Relaxed structures: Ta3Nb3CN2

In Ta3Nb3CN2, every Nb atom was replaced by Ti, V or Zr. Each began in the structure of Ta3Nb3CN2, and the atoms and the lattice relaxed within its symmetry.

Ta3Nb3CN2 (P3m1), relaxed in r2SCAN (our DFT code):
{"group": "P3m1", "cell": {"a": 3.113, "c": 14.65}, "sites": [["C", "1a", 0, 0, 0.1672], ["N", "1a", 0, 0, 0.5022], ["N", "1a", 0, 0, 0.8334], ["Nb", "1c", "2/3", "1/3", 0.0808], ["Nb", "1c", "2/3", "1/3", 0.4175], ["Nb", "1c", "2/3", "1/3", 0.7482], ["Ta", "1b", "1/3", "2/3", 0.2514], ["Ta", "1b", "1/3", "2/3", 0.5843], ["Ta", "1b", "1/3", "2/3", 0.9151]]}

Ta3Nb3CN2 (P3m1), relaxed in BLYP (Quantum ESPRESSO):
{"group": "P3m1", "cell": {"a": 3.167, "c": 14.799}, "sites": [["C", "1a", 0, 0, 0.1671], ["N", "1a", 0, 0, 0.502], ["N", "1a", 0, 0, 0.8333], ["Nb", "1c", "2/3", "1/3", 0.0809], ["Nb", "1c", "2/3", "1/3", 0.4174], ["Nb", "1c", "2/3", "1/3", 0.7481], ["Ta", "1b", "1/3", "2/3", 0.2512], ["Ta", "1b", "1/3", "2/3", 0.5845], ["Ta", "1b", "1/3", "2/3", 0.9154]]}

Ta3Nb3CN2 (P3m1), relaxed in r2SCAN-L (VASP):
{"group": "P3m1", "cell": {"a": 3.118, "c": 14.681}, "sites": [["C", "1a", 0, 0, 0.1671], ["N", "1a", 0, 0, 0.5019], ["N", "1a", 0, 0, 0.8332], ["Nb", "1c", "2/3", "1/3", 0.0806], ["Nb", "1c", "2/3", "1/3", 0.4171], ["Nb", "1c", "2/3", "1/3", 0.7479], ["Ta", "1b", "1/3", "2/3", 0.2517], ["Ta", "1b", "1/3", "2/3", 0.5848], ["Ta", "1b", "1/3", "2/3", 0.9157]]}

Ta3Nb3CN2 (P3m1), relaxed in r2SCAN+SOC (our DFT code):
{"group": "P3m1", "cell": {"a": 3.112, "c": 14.649}, "sites": [["C", "1a", 0, 0, 0.1673], ["N", "1a", 0, 0, 0.5023], ["N", "1a", 0, 0, 0.8334], ["Nb", "1c", "2/3", "1/3", 0.0808], ["Nb", "1c", "2/3", "1/3", 0.4175], ["Nb", "1c", "2/3", "1/3", 0.7481], ["Ta", "1b", "1/3", "2/3", 0.2513], ["Ta", "1b", "1/3", "2/3", 0.5843], ["Ta", "1b", "1/3", "2/3", 0.9151]]}

Ta3Nb3CN2 (P3m1), relaxed in HSE06 (our DFT code):
{"group": "P3m1", "cell": {"a": 3.106, "c": 14.559}, "sites": [["C", "1a", 0, 0, 0.1669], ["N", "1a", 0, 0, 0.5019], ["N", "1a", 0, 0, 0.8328], ["Nb", "1c", "2/3", "1/3", 0.0812], ["Nb", "1c", "2/3", "1/3", 0.4187], ["Nb", "1c", "2/3", "1/3", 0.7491], ["Ta", "1b", "1/3", "2/3", 0.2514], ["Ta", "1b", "1/3", "2/3", 0.5838], ["Ta", "1b", "1/3", "2/3", 0.9142]]}

Ta3Nb3CN2 (P3m1), relaxed in HSE12+SOC (our DFT code):
{"group": "P3m1", "cell": {"a": 3.101, "c": 14.551}, "sites": [["C", "1a", 0, 0, 0.1669], ["N", "1a", 0, 0, 0.502], ["N", "1a", 0, 0, 0.8328], ["Nb", "1c", "2/3", "1/3", 0.0811], ["Nb", "1c", "2/3", "1/3", 0.4188], ["Nb", "1c", "2/3", "1/3", 0.7491], ["Ta", "1b", "1/3", "2/3", 0.2514], ["Ta", "1b", "1/3", "2/3", 0.5837], ["Ta", "1b", "1/3", "2/3", 0.9142]]}

Ta3Ti3CN2 (P3m1), relaxed in PBEsol (our DFT code):
{"group": "P3m1", "cell": {"a": 3.029, "c": 14.473}, "sites": [["C", "1a", 0, 0, 0.1652], ["N", "1a", 0, 0, 0.498], ["N", "1a", 0, 0, 0.829], ["Ta", "1b", "1/3", "2/3", 0.2529], ["Ta", "1b", "1/3", "2/3", 0.5857], ["Ta", "1b", "1/3", "2/3", 0.9165], ["Ti", "1c", "2/3", "1/3", 0.0832], ["Ti", "1c", "2/3", "1/3", 0.4192], ["Ti", "1c", "2/3", "1/3", 0.7502]]}

Ta3Ti3CN2 (P3m1), relaxed in r2SCAN+SOC (our DFT code):
{"group": "P3m1", "cell": {"a": 3.042, "c": 14.572}, "sites": [["C", "1a", 0, 0, 0.1656], ["N", "1a", 0, 0, 0.4981], ["N", "1a", 0, 0, 0.8291], ["Ta", "1b", "1/3", "2/3", 0.253], ["Ta", "1b", "1/3", "2/3", 0.5862], ["Ta", "1b", "1/3", "2/3", 0.9171], ["Ti", "1c", "2/3", "1/3", 0.0831], ["Ti", "1c", "2/3", "1/3", 0.4182], ["Ti", "1c", "2/3", "1/3", 0.7495]]}

Ta3Ti3CN2 (P3m1), relaxed in HSE06 (our DFT code):
{"group": "P3m1", "cell": {"a": 3.032, "c": 14.537}, "sites": [["C", "1a", 0, 0, 0.1651], ["N", "1a", 0, 0, 0.4976], ["N", "1a", 0, 0, 0.8286], ["Ta", "1b", "1/3", "2/3", 0.2533], ["Ta", "1b", "1/3", "2/3", 0.5863], ["Ta", "1b", "1/3", "2/3", 0.9172], ["Ti", "1c", "2/3", "1/3", 0.0835], ["Ti", "1c", "2/3", "1/3", 0.4184], ["Ti", "1c", "2/3", "1/3", 0.75]]}

Ta3V3CN2 (P3m1), relaxed in PBEsol (our DFT code):
{"group": "P3m1", "cell": {"a": 2.991, "c": 13.854}, "sites": [["C", "1a", 0, 0, 0.161], ["N", "1a", 0, 0, 0.4953], ["N", "1a", 0, 0, 0.8267], ["Ta", "1b", "1/3", "2/3", 0.2542], ["Ta", "1b", "1/3", "2/3", 0.5867], ["Ta", "1b", "1/3", "2/3", 0.9175], ["V", "1c", "2/3", "1/3", 0.0842], ["V", "1c", "2/3", "1/3", 0.4218], ["V", "1c", "2/3", "1/3", 0.7525]]}

Ta3V3CN2 (P3m1), relaxed in r2SCAN+SOC (our DFT code):
{"group": "P3m1", "cell": {"a": 2.999, "c": 13.962}, "sites": [["C", "1a", 0, 0, 0.1613], ["N", "1a", 0, 0, 0.4955], ["N", "1a", 0, 0, 0.8271], ["Ta", "1b", "1/3", "2/3", 0.2545], ["Ta", "1b", "1/3", "2/3", 0.5873], ["Ta", "1b", "1/3", "2/3", 0.9183], ["V", "1c", "2/3", "1/3", 0.084], ["V", "1c", "2/3", "1/3", 0.4205], ["V", "1c", "2/3", "1/3", 0.7516]]}

Ta3V3CN2 (P3m1), relaxed in HSE06 (our DFT code):
{"group": "P3m1", "cell": {"a": 2.99, "c": 13.872}, "sites": [["C", "1a", 0, 0, 0.1605], ["N", "1a", 0, 0, 0.4951], ["N", "1a", 0, 0, 0.8263], ["Ta", "1b", "1/3", "2/3", 0.255], ["Ta", "1b", "1/3", "2/3", 0.5869], ["Ta", "1b", "1/3", "2/3", 0.9174], ["V", "1c", "2/3", "1/3", 0.0844], ["V", "1c", "2/3", "1/3", 0.4218], ["V", "1c", "2/3", "1/3", 0.7526]]}

Ta3Zr3CN2 (P3m1), relaxed in PBEsol (our DFT code):
{"group": "P3m1", "cell": {"a": 3.161, "c": 15.183}, "sites": [["C", "1a", 0, 0, 0.1713], ["N", "1a", 0, 0, 0.5041], ["N", "1a", 0, 0, 0.8346], ["Ta", "1b", "1/3", "2/3", 0.2498], ["Ta", "1b", "1/3", "2/3", 0.5823], ["Ta", "1b", "1/3", "2/3", 0.9124], ["Zr", "1c", "2/3", "1/3", 0.0806], ["Zr", "1c", "2/3", "1/3", 0.4172], ["Zr", "1c", "2/3", "1/3", 0.7477]]}

Ta3Zr3CN2 (P3m1), relaxed in BLYP (Quantum ESPRESSO):
{"group": "P3m1", "cell": {"a": 3.228, "c": 15.461}, "sites": [["C", "1a", 0, 0, 0.1716], ["N", "1a", 0, 0, 0.5039], ["N", "1a", 0, 0, 0.8346], ["Ta", "1b", "1/3", "2/3", 0.2498], ["Ta", "1b", "1/3", "2/3", 0.5831], ["Ta", "1b", "1/3", "2/3", 0.9134], ["Zr", "1c", "2/3", "1/3", 0.0805], ["Zr", "1c", "2/3", "1/3", 0.4162], ["Zr", "1c", "2/3", "1/3", 0.747]]}

Ta3Zr3CN2 (P3m1), relaxed in r2SCAN-L (VASP):
{"group": "P3m1", "cell": {"a": 3.184, "c": 15.31}, "sites": [["C", "1a", 0, 0, 0.1715], ["N", "1a", 0, 0, 0.504], ["N", "1a", 0, 0, 0.8346], ["Ta", "1b", "1/3", "2/3", 0.2502], ["Ta", "1b", "1/3", "2/3", 0.5833], ["Ta", "1b", "1/3", "2/3", 0.9136], ["Zr", "1c", "2/3", "1/3", 0.08], ["Zr", "1c", "2/3", "1/3", 0.416], ["Zr", "1c", "2/3", "1/3", 0.7468]]}

Ta3Zr3CN2 (P3m1), relaxed in r2SCAN+SOC (our DFT code):
{"group": "P3m1", "cell": {"a": 3.18, "c": 15.293}, "sites": [["C", "1a", 0, 0, 0.1717], ["N", "1a", 0, 0, 0.5042], ["N", "1a", 0, 0, 0.8347], ["Ta", "1b", "1/3", "2/3", 0.2497], ["Ta", "1b", "1/3", "2/3", 0.5828], ["Ta", "1b", "1/3", "2/3", 0.9129], ["Zr", "1c", "2/3", "1/3", 0.0803], ["Zr", "1c", "2/3", "1/3", 0.4164], ["Zr", "1c", "2/3", "1/3", 0.7471]]}

Ta3Zr3CN2 (P3m1), relaxed in HSE06 (our DFT code):
{"group": "P3m1", "cell": {"a": 3.172, "c": 15.246}, "sites": [["C", "1a", 0, 0, 0.1712], ["N", "1a", 0, 0, 0.5038], ["N", "1a", 0, 0, 0.8343], ["Ta", "1b", "1/3", "2/3", 0.2498], ["Ta", "1b", "1/3", "2/3", 0.5829], ["Ta", "1b", "1/3", "2/3", 0.9129], ["Zr", "1c", "2/3", "1/3", 0.0807], ["Zr", "1c", "2/3", "1/3", 0.4168], ["Zr", "1c", "2/3", "1/3", 0.7476]]}

Ta3Zr3CN2 (P3m1), relaxed in HSE12+SOC (our DFT code):
{"group": "P3m1", "cell": {"a": 3.168, "c": 15.236}, "sites": [["C", "1a", 0, 0, 0.1712], ["N", "1a", 0, 0, 0.5037], ["N", "1a", 0, 0, 0.8342], ["Ta", "1b", "1/3", "2/3", 0.2499], ["Ta", "1b", "1/3", "2/3", 0.5829], ["Ta", "1b", "1/3", "2/3", 0.9131], ["Zr", "1c", "2/3", "1/3", 0.0808], ["Zr", "1c", "2/3", "1/3", 0.4167], ["Zr", "1c", "2/3", "1/3", 0.7475]]}

Ta3Zr3CN2 (P3m1), held on the lattice of Ta3Nb3CN2, relaxed in r2SCAN (our DFT code):
{"group": "P3m1", "cell": {"a": 3.113, "c": 14.651}, "sites": [["C", "1a", 0, 0, 0.1711], ["N", "1a", 0, 0, 0.5037], ["N", "1a", 0, 0, 0.8346], ["Ta", "1b", "1/3", "2/3", 0.2517], ["Ta", "1b", "1/3", "2/3", 0.5839], ["Ta", "1b", "1/3", "2/3", 0.9147], ["Zr", "1c", "2/3", "1/3", 0.079], ["Zr", "1c", "2/3", "1/3", 0.4151], ["Zr", "1c", "2/3", "1/3", 0.7463]]}

Ta3Zr3CN2 (P3m1), held on the lattice of Ta3Nb3CN2, relaxed in PBEsol (our DFT code):
{"group": "P3m1", "cell": {"a": 3.103, "c": 14.516}, "sites": [["C", "1a", 0, 0, 0.1709], ["N", "1a", 0, 0, 0.5034], ["N", "1a", 0, 0, 0.8345], ["Ta", "1b", "1/3", "2/3", 0.2517], ["Ta", "1b", "1/3", "2/3", 0.5834], ["Ta", "1b", "1/3", "2/3", 0.9143], ["Zr", "1c", "2/3", "1/3", 0.0793], ["Zr", "1c", "2/3", "1/3", 0.4157], ["Zr", "1c", "2/3", "1/3", 0.7468]]}

Ta3Zr3CN2 (P3m1), held on the lattice of Ta3Nb3CN2, relaxed in r2SCAN+SOC (our DFT code):
{"group": "P3m1", "cell": {"a": 3.112, "c": 14.649}, "sites": [["C", "1a", 0, 0, 0.1712], ["N", "1a", 0, 0, 0.5037], ["N", "1a", 0, 0, 0.8346], ["Ta", "1b", "1/3", "2/3", 0.2516], ["Ta", "1b", "1/3", "2/3", 0.5838], ["Ta", "1b", "1/3", "2/3", 0.9146], ["Zr", "1c", "2/3", "1/3", 0.0791], ["Zr", "1c", "2/3", "1/3", 0.4151], ["Zr", "1c", "2/3", "1/3", 0.7463]]}

Ta3Zr3CN2 (P3m1), held on the lattice of Ta3Nb3CN2, relaxed in HSE06 (our DFT code):
{"group": "P3m1", "cell": {"a": 3.106, "c": 14.558}, "sites": [["C", "1a", 0, 0, 0.1707], ["N", "1a", 0, 0, 0.5035], ["N", "1a", 0, 0, 0.8342], ["Ta", "1b", "1/3", "2/3", 0.2517], ["Ta", "1b", "1/3", "2/3", 0.5839], ["Ta", "1b", "1/3", "2/3", 0.9144], ["Zr", "1c", "2/3", "1/3", 0.0793], ["Zr", "1c", "2/3", "1/3", 0.4157], ["Zr", "1c", "2/3", "1/3", 0.7468]]}
